Relaxed structures: Ru5Pt

The amount of Ni in Ru5Pt was varied, by putting it in place of one Ru atom (next to 1 Pt and 11 Ru) in cells of 24 and 12 atoms. In each cell the atoms and the lattice relaxed.

Ni substituting for Ru (next to 1 Pt and 11 Ru) in Ru5Pt (Pmmn), 5% Ni, relaxed in r2SCAN (VASP):
24
Lattice="-2.7167 -0.0061 -4.7019 2.7167 -0.0061 -4.7019 0 -12.9047 -0.0166" pbc="T T T"
Pt -0.001 -12.901 -6.68
Ru -0.004 -8.663 -6.659
Ru 0.003 -4.271 -6.665
Ru -0.014 -10.731 -5.079
Ru -0.01 -6.448 -5.105
Ru -0.001 -2.187 -5.088
Ru 1.358 -12.901 -4.328
Ni -1.358 -8.642 -4.345
Ru 1.358 -8.633 -4.327
Ru -1.358 -4.283 -4.321
Ru 1.358 -4.293 -4.319
Ru -1.358 -0.008 -4.308
Ru -1.358 -10.696 -2.783
Ru 1.358 -10.688 -2.76
Pt -1.358 -6.472 -2.763
Pt 1.358 -6.475 -2.757
Ru -1.358 -2.208 -2.754
Ru 1.358 -2.204 -2.748
Pt 0.001 -12.895 -1.978
Ru 0.004 -8.657 -1.957
Ru -0.003 -4.265 -1.963
Ru 0.014 -10.725 -0.377
Ru 0.01 -6.442 -0.403
Ru 0.001 -2.181 -0.386

Ni substituting for Ru (next to 1 Pt and 11 Ru) in Ru5Pt (Pmmn), 5% Ni, relaxed in PBEsol (VASP):
24
Lattice="-2.6999 -0.0056 -4.6717 2.6999 -0.0056 -4.6717 0 -12.8374 -0.0152" pbc="T T T"
Pt -0.001 -12.834 -6.636
Ru -0.004 -8.614 -6.616
Ru 0.003 -4.251 -6.62
Ru -0.009 -6.416 -5.07
Ru -0.001 -2.173 -5.054
Ru -0.011 -10.676 -5.048
Ru 1.35 -12.834 -4.3
Ni -1.35 -8.595 -4.315
Ru 1.35 -8.586 -4.298
Ru -1.35 -4.262 -4.293
Ru 1.35 -4.271 -4.291
Ru -1.35 -0.006 -4.281
Ru -1.35 -10.644 -2.762
Ru 1.35 -10.635 -2.741
Pt -1.35 -6.435 -2.743
Pt 1.35 -6.44 -2.737
Ru -1.35 -2.194 -2.737
Ru 1.35 -2.189 -2.73
Pt 0.001 -12.829 -1.964
Ru 0.004 -8.608 -1.944
Ru -0.003 -4.245 -1.949
Ru 0.011 -10.671 -0.376
Ru 0.009 -6.41 -0.398
Ru 0.001 -2.168 -0.383

Ni substituting for Ru (next to 1 Pt and 11 Ru) in Ru5Pt (Pmmn), 10% Ni, relaxed in r2SCAN (VASP):
12
Lattice="-2.7187 0 0 0 -0.0082 -4.6831 0 -12.8535 -0.0226" pbc="T T T"
Ru -1.359 -12.849 -4.318
Ni -1.359 -8.595 -4.321
Ru -1.359 -4.279 -4.308
Ru -1.359 -10.638 -2.78
Pt -1.359 -6.475 -2.767
Ru -1.359 -2.203 -2.735
Pt 0 -12.825 -1.978
Ru 0 -4.266 -1.969
Ru 0 -8.63 -1.943
Ru 0 -6.424 -0.406
Ru 0 -2.173 -0.388
Ru 0 -10.666 -0.346

Ni substituting for Ru (next to 1 Pt and 11 Ru) in Ru5Pt (Pmmn), 10% Ni, relaxed in PBEsol (VASP):
12
Lattice="-2.7018 0 0 0 -0.0078 -4.6531 0 -12.788 -0.0213" pbc="T T T"
Ru -1.351 -12.782 -4.29
Ni -1.351 -8.551 -4.291
Ru -1.351 -4.258 -4.28
Ru -1.351 -10.588 -2.759
Pt -1.351 -6.438 -2.744
Ru -1.351 -2.188 -2.718
Pt 0 -12.763 -1.965
Ru 0 -4.245 -1.953
Ru 0 -8.582 -1.935
Ru 0 -6.394 -0.399
Ru 0 -2.16 -0.384
Ru 0 -10.614 -0.349
